Relaxed structures: Fe8Al3

In Fe8Al3, the spins of the Fe atoms were started parallel, alternating in sign from one plane of Fe to the next, or absent. Indices refer to the conventional cell of the ordered crystal (R-3m). On the cubic axes of the simpler crystal in which Al and Fe aren't told apart, (10-10) is of the type {211}. The atoms, the lattice and the sizes of the moments relaxed in each state.

Fe8Al3 (R-3m), spins ferromagnetic, relaxed in r2SCAN (VASP):
{"group": "R-3m", "cell": {"a": 4.088, "c": 27.574}, "sites": [["Al", "3a", 0, 0, 0], ["Al", "6c", 0, 0, 0.4522], ["Fe", "6c", 0, 0, 0.0904], ["Fe", "6c", 0, 0, 0.1782], ["Fe", "6c", 0, 0, 0.2726], ["Fe", "6c", 0, 0, 0.3626]]}

Fe8Al3 (R-3m), spins ferromagnetic, relaxed in PBEsol (GPAW):
{"group": "R-3m", "cell": {"a": 4.033, "c": 27.27}, "sites": [["Al", "3a", 0, 0, 0], ["Al", "6c", 0, 0, 0.4518], ["Fe", "6c", 0, 0, 0.0902], ["Fe", "6c", 0, 0, 0.1784], ["Fe", "6c", 0, 0, 0.273], ["Fe", "6c", 0, 0, 0.3625]]}

Fe8Al3 (R-3m), spins ferromagnetic, relaxed in OFR2 (VASP):
{"group": "R-3m", "cell": {"a": 4.029, "c": 27.229}, "sites": [["Al", "3a", 0, 0, 0], ["Al", "6c", 0, 0, 0.4519], ["Fe", "6c", 0, 0, 0.09], ["Fe", "6c", 0, 0, 0.1778], ["Fe", "6c", 0, 0, 0.2729], ["Fe", "6c", 0, 0, 0.3624]]}

Fe8Al3 (R-3m), no spin, relaxed in r2SCAN (VASP):
{"group": "R-3m", "cell": {"a": 3.919, "c": 26.957}, "sites": [["Al", "3a", 0, 0, 0], ["Al", "6c", 0, 0, 0.4521], ["Fe", "6c", 0, 0, 0.0897], ["Fe", "6c", 0, 0, 0.1823], ["Fe", "6c", 0, 0, 0.2737], ["Fe", "6c", 0, 0, 0.3635]]}

Fe8Al3 (R-3m), no spin, relaxed in PBEsol (GPAW):
{"group": "R-3m", "cell": {"a": 3.928, "c": 27.01}, "sites": [["Al", "3a", 0, 0, 0], ["Al", "6c", 0, 0, 0.4523], ["Fe", "6c", 0, 0, 0.0903], ["Fe", "6c", 0, 0, 0.1827], ["Fe", "6c", 0, 0, 0.274], ["Fe", "6c", 0, 0, 0.3637]]}

Fe8Al3 (R-3m), no spin, relaxed in OFR2 (VASP):
{"group": "R-3m", "cell": {"a": 3.908, "c": 26.88}, "sites": [["Al", "3a", 0, 0, 0], ["Al", "6c", 0, 0, 0.4523], ["Fe", "6c", 0, 0, 0.0899], ["Fe", "6c", 0, 0, 0.1824], ["Fe", "6c", 0, 0, 0.2738], ["Fe", "6c", 0, 0, 0.3636]]}
